Relaxed structures: YFeGe2

In YFeGe2, every Y atom was replaced by Gd or Lu. Each began in the structure of YFeGe2, and the atoms and the lattice relaxed within its symmetry.

YFeGe2 (Cmcm), unstable to distortion according to a learned potential, relaxed in PBEsol:
{"group": "Cmcm", "cell": {"a": 4.108, "b": 16.404, "c": 4.139}, "sites": [["Fe", "4c", 0, 0.3184, 0.75], ["Ge", "4c", 0, 0.2508, 0.25], ["Ge", "4c", 0, 0.4545, 0.75], ["Y", "4c", 0, 0.1093, 0.75]]}

YFeGe2 (Cmcm), unstable to distortion according to a learned potential, relaxed in r2SCAN:
{"group": "Cmcm", "cell": {"a": 4.152, "b": 16.502, "c": 4.155}, "sites": [["Fe", "4c", 0, 0.3185, 0.75], ["Ge", "4c", 0, 0.2506, 0.25], ["Ge", "4c", 0, 0.4542, 0.75], ["Y", "4c", 0, 0.1097, 0.75]]}

YFeGe2 (Cmcm), unstable to distortion according to a learned potential, relaxed in HSE06:
{"group": "Cmcm", "cell": {"a": 4.141, "b": 16.513, "c": 4.124}, "sites": [["Fe", "4c", 0, 0.319, 0.25], ["Ge", "4c", 0, 0.2504, 0.75], ["Ge", "4c", 0, 0.4542, 0.25], ["Y", "4c", 0, 0.1113, 0.25]]}

GdFeGe2 (Cmcm), spin-polarized, unstable to distortion according to a learned potential, relaxed in r2SCAN (doubtful: it relaxed to a cell whose proportions differ from the given one's by over 8%):
{"group": "Cmcm", "cell": {"a": 4.329, "b": 15.993, "c": 4.32}, "sites": [["Fe", "4c", 0, 0.3109, 0.25], ["Gd", "4c", 0, 0.1053, 0.25], ["Ge", "4c", 0, 0.2508, 0.75], ["Ge", "4c", 0, 0.455, 0.25]]}

GdFeGe2 (Cmcm), spin-polarized, unstable to distortion according to a learned potential, relaxed in HSE06 (doubtful):
{"group": "Cmcm", "cell": {"a": 4.43, "b": 17.178, "c": 4.104}, "sites": [["Fe", "4c", 0, 0.3208, 0.25], ["Gd", "4c", 0, 0.1033, 0.25], ["Ge", "4c", 0, 0.2441, 0.75], ["Ge", "4c", 0, 0.4585, 0.25]]}

LuFeGe2 (Cmcm), unstable to distortion according to a learned potential, relaxed in PBEsol:
{"group": "Cmcm", "cell": {"a": 3.989, "b": 16.729, "c": 4.045}, "sites": [["Fe", "4c", 0, 0.3227, 0.75], ["Ge", "4c", 0, 0.251, 0.25], ["Ge", "4c", 0, 0.4557, 0.75], ["Lu", "4c", 0, 0.1119, 0.75]]}

LuFeGe2 (Cmcm), unstable to distortion according to a learned potential, relaxed in HSE06:
{"group": "Cmcm", "cell": {"a": 4.088, "b": 16.852, "c": 3.99}, "sites": [["Fe", "4c", 0, 0.3224, 0.25], ["Ge", "4c", 0, 0.2494, 0.75], ["Ge", "4c", 0, 0.4546, 0.25], ["Lu", "4c", 0, 0.1149, 0.25]]}

LuFeGe2 (Cmcm), held on the lattice of YFeGe2, relaxed in PBEsol:
{"group": "Cmcm", "cell": {"a": 4.108, "b": 16.404, "c": 4.138}, "sites": [["Fe", "4c", 0, 0.3191, 0.75], ["Ge", "4c", 0, 0.2509, 0.25], ["Ge", "4c", 0, 0.4548, 0.75], ["Lu", "4c", 0, 0.1117, 0.75]]}

LuFeGe2 (Cmcm), held on the lattice of YFeGe2, relaxed in r2SCAN:
{"group": "Cmcm", "cell": {"a": 4.152, "b": 16.501, "c": 4.155}, "sites": [["Fe", "4c", 0, 0.3192, 0.75], ["Ge", "4c", 0, 0.2507, 0.25], ["Ge", "4c", 0, 0.4544, 0.75], ["Lu", "4c", 0, 0.1126, 0.75]]}

LuFeGe2 (Cmcm), held on the lattice of YFeGe2, relaxed in HSE06:
{"group": "Cmcm", "cell": {"a": 4.141, "b": 16.52, "c": 4.121}, "sites": [["Fe", "4c", 0, 0.3196, 0.25], ["Ge", "4c", 0, 0.2503, 0.75], ["Ge", "4c", 0, 0.4544, 0.25], ["Lu", "4c", 0, 0.1134, 0.25]]}
